Relaxed structures: TiTaMo2

One point defect at a time was put into TiTaMo2: Mo-on-Ti antisite; Ti-on-Mo antisite (8-fold site); H interstitial. The perfect cell has 32 atoms. Its lattice was held, and the atoms relaxed.

TiTaMo2 (P4mm), relaxed in r2SCAN:
{"group": "P4mm", "cell": {"a": 3.157, "c": 6.561}, "sites": [["Mo", "1a", 0, 0, 0.5101], ["Mo", "1b", 0.5, 0.5, 0.7392], ["Ta", "1a", 0, 0, 0.9912], ["Ti", "1b", 0.5, 0.5, 0.2594]]}

A neutral Mo-on-Ti antisite in TiTaMo2 (P4mm), 32-atom cell, relaxed in r2SCAN:
{"group": "I4mm", "cell": {"a": 8.931, "c": 13.122}, "sites": [["Mo", "2a", 0, 0, 0.1313], ["Mo", "2a", 0, 0, 0.3747], ["Mo", "2a", 0, 0, 0.6298], ["Mo", "4b", 0, 0.5, 0.1296], ["Mo", "8c", 0.25, 0.25, 0.6305], ["Mo", "8d", 0, 0.2481, 0.2477], ["Mo", "8d", 0, 0.251, 0.7439], ["Ta", "8d", 0, 0.2486, 0.5014], ["Ta", "8d", 0, 0.2504, 0.0055], ["Ti", "2a", 0, 0, 0.8703], ["Ti", "4b", 0, 0.5, 0.3696], ["Ti", "8c", 0.2463, 0.2463, 0.8698]]}

A neutral Mo-on-Ti antisite in TiTaMo2 (P4mm), 32-atom cell, relaxed in PBEsol:
{"group": "I4mm", "cell": {"a": 8.882, "c": 12.936}, "sites": [["Mo", "2a", 0, 0, 0.1307], ["Mo", "2a", 0, 0, 0.3747], ["Mo", "2a", 0, 0, 0.6294], ["Mo", "4b", 0, 0.5, 0.1292], ["Mo", "8c", 0.25, 0.25, 0.6298], ["Mo", "8d", 0, 0.2484, 0.2484], ["Mo", "8d", 0, 0.251, 0.7451], ["Ta", "8d", 0, 0.2489, 0.5008], ["Ta", "8d", 0, 0.2503, 0.0045], ["Ti", "2a", 0, 0, 0.8704], ["Ti", "4b", 0, 0.5, 0.3701], ["Ti", "8c", 0.2469, 0.2469, 0.8704]]}

A neutral Ti-on-Mo antisite (8-fold site) in TiTaMo2 (P4mm), 32-atom cell, relaxed in r2SCAN:
{"group": "I4mm", "cell": {"a": 8.931, "c": 13.122}, "sites": [["Mo", "2a", 0, 0, 0.7451], ["Mo", "4b", 0, 0.5, 0.2457], ["Mo", "8c", 0.2495, 0.2495, 0.2448], ["Mo", "8d", 0, 0.2486, 0.631], ["Mo", "8d", 0, 0.253, 0.1288], ["Ta", "2a", 0, 0, 0.007], ["Ta", "2a", 0, 0, 0.5034], ["Ta", "4b", 0, 0.5, 0.0064], ["Ta", "8c", 0.2497, 0.2497, 0.5043], ["Ti", "2a", 0, 0, 0.2396], ["Ti", "8d", 0, 0.2498, 0.8707], ["Ti", "8d", 0, 0.2532, 0.3706]]}

A neutral Ti-on-Mo antisite (8-fold site) in TiTaMo2 (P4mm), 32-atom cell, relaxed in PBEsol:
{"group": "I4mm", "cell": {"a": 8.882, "c": 12.936}, "sites": [["Mo", "2a", 0, 0, 0.7462], ["Mo", "4b", 0, 0.5, 0.2469], ["Mo", "8c", 0.2495, 0.2495, 0.246], ["Mo", "8d", 0, 0.2486, 0.6303], ["Mo", "8d", 0, 0.2526, 0.1285], ["Ta", "2a", 0, 0, 0.0056], ["Ta", "2a", 0, 0, 0.5026], ["Ta", "4b", 0, 0.5, 0.0054], ["Ta", "8c", 0.2499, 0.2499, 0.0032], ["Ti", "2a", 0, 0, 0.241], ["Ti", "8d", 0, 0.25, 0.8708], ["Ti", "8d", 0, 0.253, 0.3712]]}

A neutral H interstitial in TiTaMo2 (P4mm), 32-atom cell, relaxed in r2SCAN:
{"group": "Fmm2", "cell": {"a": 12.63, "b": 12.63, "c": 13.122}, "sites": [["H", "4a", 0, 0, 0.81], ["Mo", "8c", 0, 0.125, 0.5084], ["Mo", "8c", 0, 0.1254, 0.0092], ["Mo", "8d", 0.1251, 0, 0.1235], ["Mo", "8d", 0.1255, 0, 0.6227], ["Mo", "16e", 0.125, 0.2499, 0.6233], ["Mo", "16e", 0.2499, 0.1252, 0.5089], ["Ta", "8d", 0.1247, 0, 0.3825], ["Ta", "8d", 0.129, 0, 0.8842], ["Ta", "16e", 0.1246, 0.2496, 0.3827], ["Ti", "8c", 0, 0.1247, 0.2484], ["Ti", "8c", 0, 0.1299, 0.7464], ["Ti", "16e", 0.2495, 0.1247, 0.2485]]}

A neutral H interstitial in TiTaMo2 (P4mm), 32-atom cell, relaxed in PBEsol:
{"group": "Fmm2", "cell": {"a": 12.561, "b": 12.561, "c": 12.936}, "sites": [["H", "4a", 0, 0, 0.8081], ["Mo", "8c", 0, 0.125, 0.5079], ["Mo", "8c", 0, 0.1253, 0.0086], ["Mo", "8d", 0.125, 0, 0.1247], ["Mo", "8d", 0.1255, 0, 0.6239], ["Mo", "16e", 0.1251, 0.25, 0.1244], ["Mo", "16e", 0.2498, 0.1253, 0.5085], ["Ta", "8d", 0.1247, 0, 0.3817], ["Ta", "8d", 0.1288, 0, 0.8834], ["Ta", "16e", 0.1247, 0.2496, 0.3817], ["Ti", "8c", 0, 0.1245, 0.2489], ["Ti", "8c", 0, 0.1301, 0.7466], ["Ti", "16e", 0.2495, 0.1247, 0.2492]]}
